Relaxed structures: NiTe2

The crystal structure of NiTe2 was changed from Pa-3 to octahedral (1T) or trigonal prismatic (2H). The composition was held, and the atoms and the lattice relaxed within each structure's symmetry.

NiTe2 (Pa-3), relaxed in PBE+D3(BJ) (VASP):
{"group": "Pa-3", "cell": {"a": 6.324}, "sites": [["Ni", "4a", 0, 0, 0], ["Te", "8c", 0.1351, 0.6351, 0.8649]]}

NiTe2 (Pa-3), relaxed in LDA (CP2K):
{"group": "Pa-3", "cell": {"a": 6.306}, "sites": [["Ni", "4a", 0, 0, 0], ["Te", "8c", 0.1359, 0.6359, 0.8641]]}

NiTe2 (P63/mmc), relaxed in PBE+D3(BJ) (VASP):
{"group": "P6_3/mmc", "cell": {"a": 3.656, "c": 11.662}, "sites": [["Ni", "2c", "1/3", "2/3", 0.25], ["Te", "4f", "1/3", "2/3", 0.6222]]}
